Computed properties of MgZnC (P3m1)

MgZnC was derived from Mg2C (Fm-3m) by making a 3 + 3 superlattice of Mg and Zn (111) planes.

How was it computed?
Structure relaxed by PBEsol in the program VASP. Also run on that structure: G0W0@HSE06 (VASP). Relaxed separately: the machine-learned potential SevenNet-l3i5.

Computing times, on virtual CPUs of a shared Intel Xeon server
Method | k-points | One run
PBEsol (VASP) | 7×7×3 | not given
mTASK (VASP) | 7×7×3 | not given
HSE06 (Quantum ESPRESSO) | 4×4×2 | 8.3 min on 16 CPUs
G0W0@HSE06 (VASP) | 4×4×1 | not given
evGW0@PBEsol (VASP) | 4×4×1 | not given
RPA@r2SCAN (VASP) | n/a | not given
SevenNet-l3i5 | n/a | under 1 s on 1 CPU
One run is the wall time to compute the 9-atom cell from scratch, at fixed geometry with those k-points, plus any analysis of its bands, orbitals and charges, which differs between methods. The RPA's time for a cell covers about twenty starts of its program, on the primitive cell and several k-meshes, which count as one run.

The G0W0@HSE06 gap is rough, as its basis and k-mesh aren't fully converged. The formation energy's elemental references include diamond-cubic C.

Where are the atoms?
data_MgZnC
_symmetry_space_group_name_H-M 'P3m1'
_symmetry_Int_Tables_number 156
_cell_length_a 3.725
_cell_length_b 3.725
_cell_length_c 9.136
_cell_angle_alpha 90
_cell_angle_beta 90
_cell_angle_gamma 120
loop_
_atom_site_label
_atom_site_fract_x
_atom_site_fract_y
_atom_site_fract_z
C1 0 0 0.002
C2 0.3333 0.6667 0.3366
C3 0.6667 0.3333 0.6611
Zn1 0 0 0.2585
Zn2 0.3333 0.6667 0.5735
Mg1 0.6667 0.3333 0.9181
Mg2 0.3333 0.6667 0.0921
Zn3 0.6667 0.3333 0.4199
Mg3 0 0 0.7381

What does the calculation predict?
Method | Band gap (eV) | Formation energy (eV/atom) | Volume per atom (Å³) | Bulk modulus (GPa)
PBEsol | 0.41 | 0.437 | 12.20 | 116
G0W0@HSE06 | 1.18 | n/a | n/a | n/a
SevenNet-l3i5 | n/a | 0.316 | 12.10 | 120

In PBEsol the gap is direct in this ordered cell; the valence edge is mainly C p; the conduction edge is mainly C s and Zn s. The self-consistent evGW0@PBEsol in the program VASP gives a band gap of 0.94 eV.

What is known of its stability?
At 0 K, PBEsol finds no imaginary vibration at the zone centre. In PBEsol it is unstable against its elements. The RPA's numerical error is about 5 meV per atom in a crystal with a clear gap and 15 in one without, or at times three times that, so it doesn't resolve smaller differences. In RPA@r2SCAN (VASP), at the PBEsol geometry and so with some strain energy, this crystal's formation energy from the elements is 0.308 eV/atom.